Relaxed structures: SnZnS2

In SnZnS2, every Zn atom was replaced by Be, Mg or Cd. Each began in the structure of SnZnS2, and the atoms and the lattice relaxed within its symmetry.

SnCdS2 (Cm), relaxed in PBE+D3(BJ) (VASP):
{"group": "Cm", "cell": {"a": 11.875, "b": 3.931, "c": 3.97, "beta": 107.99}, "sites": [["Cd", "2a", 0.3746, 0.5, 0.8496], ["S", "2a", 0.1448, 0.5, 0.641], ["S", "2a", 0.3524, 0, 0.3376], ["Sn", "2a", 0.1282, 0, 0.1719]]}

SnCdS2 (Cm), held on the lattice of SnZnS2, relaxed in PBE+D3(BJ) (VASP):
{"group": "Cm", "cell": {"a": 11.027, "b": 3.852, "c": 4.221, "beta": 110.07}, "sites": [["Cd", "2a", 0.383, 0.5, 0.0138], ["S", "2a", 0.1482, 0.5, 0.6224], ["S", "2a", 0.3472, 0, 0.3729], ["Sn", "2a", 0.1217, 0, 0.9909]]}
